Relaxed structures: BiFeO3

One point defect at a time was put into BiFeO3: O vacancy; Fe vacancy; Bi vacancy. The perfect cell has 30 atoms. Its lattice was held, and the atoms relaxed.

A neutral O vacancy in BiFeO3 (R3c), 30-atom cell, spin-polarized, relaxed in PBE (VASP):
29
Lattice="2.8095 -4.8663 0.0004 -2.8096 -4.8662 0.0004 0 -0.0012 -14.0121" pbc="T T T"
O 0.115 -5.405 -13.524
O 2.003 -3.494 -13.53
O -0.098 -1.393 -13.362
Fe -1.138 -6.662 -12.678
Bi 1.614 -5.077 -11.847
O 0.487 -7.077 -11.283
O -1.601 -5.128 -11.228
Fe -1.319 -3.47 -10.241
Bi -1.3 -6.725 -9.606
O -0.158 -4.658 -8.887
O -0.767 -1.922 -8.866
O -0.005 -8.691 -8.825
Fe 1.547 -5.085 -7.982
Bi -1.255 -3.472 -7.162
O 0.451 -6.228 -6.52
O 1.136 -3.545 -6.524
O 0.312 -0.61 -6.512
Fe -1.243 -6.71 -5.658
Bi 1.568 -5.081 -4.851
O -0.115 -7.824 -4.181
O -0.834 -5.143 -4.185
O 0.016 -2.236 -4.192
Fe -1.244 -3.446 -3.305
Bi -1.253 -6.679 -2.528
O 0.283 -3.834 -1.873
O 1.152 -6.753 -1.827
O -2.384 -4.59 -1.821
Fe 1.523 -5.021 -0.982
Bi -1.266 -3.419 -0.171
